Relaxed structures: HfTi4N5

The amount of C in HfTi4N5 was varied, by putting it in place of one N atom (site 3 of 3) in cells of 30 and 10 atoms. In each cell the atoms and the lattice relaxed.

C substituting for N (site 3 of 3) in HfTi4N5 (R-3m), 6.67% C, relaxed in r2SCAN:
{"group": "C2/m", "cell": {"a": 5.277, "b": 9.142, "c": 12.526, "beta": 98.06}, "sites": [["C", "2d", 0, 0.5, 0.5], ["Hf", "2a", 0, 0, 0], ["Hf", "4g", 0, 0.3329, 0], ["N", "4h", 0, 0.1667, 0.5], ["N", "4i", 0.1016, 0, 0.3038], ["N", "4i", 0.203, 0.5, 0.1076], ["N", "8j", 0.101, 0.3334, 0.3037], ["N", "8j", 0.2023, 0.1669, 0.1079], ["Ti", "4i", 0.0994, 0.5, 0.7947], ["Ti", "4i", 0.2045, 0, 0.5985], ["Ti", "8j", 0.0967, 0.1668, 0.7918], ["Ti", "8j", 0.197, 0.3363, 0.5977]]}

C substituting for N (site 3 of 3) in HfTi4N5 (R-3m), 6.67% C, relaxed in PBEsol:
{"group": "C2/m", "cell": {"a": 5.241, "b": 9.078, "c": 12.448, "beta": 98.07}, "sites": [["C", "2d", 0, 0.5, 0.5], ["Hf", "2a", 0, 0, 0], ["Hf", "4g", 0, 0.3331, 0], ["N", "4h", 0, 0.1667, 0.5], ["N", "4i", 0.1018, 0, 0.3041], ["N", "4i", 0.2033, 0.5, 0.1087], ["N", "8j", 0.1012, 0.3334, 0.3041], ["N", "8j", 0.2027, 0.1669, 0.1089], ["Ti", "4i", 0.0985, 0.5, 0.794], ["Ti", "4i", 0.203, 0, 0.5982], ["Ti", "8j", 0.097, 0.1666, 0.7919], ["Ti", "8j", 0.1976, 0.3354, 0.5978]]}

C substituting for N (site 3 of 3) in HfTi4N5 (R-3m), 20% C, relaxed in r2SCAN:
10
Lattice="1.527 2.6449 0 1.527 -2.6449 0 1.527 -0.8816 -12.4513" pbc="T T T"
N 3.054 0 -11.114
Ti 3.054 -1.763 -9.887
N 1.527 -0.882 -8.701
Ti 3.054 0 -7.441
C 1.527 0.882 -6.226
Ti 1.527 -0.882 -5.011
N 3.054 0 -3.75
Ti 1.527 0.882 -2.565
N 1.527 -0.882 -1.337
Hf 0 0 0

C substituting for N (site 3 of 3) in HfTi4N5 (R-3m), 20% C, relaxed in PBEsol:
10
Lattice="1.5165 2.6267 0 1.5165 -2.6267 0 1.5165 -0.8756 -12.3691" pbc="T T T"
N 3.033 0 -11.028
Ti 3.033 -1.751 -9.82
N 1.517 -0.876 -8.636
Ti 3.033 0 -7.396
C 1.517 0.876 -6.185
Ti 1.517 -0.876 -4.973
N 3.033 0 -3.733
Ti 1.517 0.876 -2.549
N 1.517 -0.876 -1.341
Hf 0 0 0
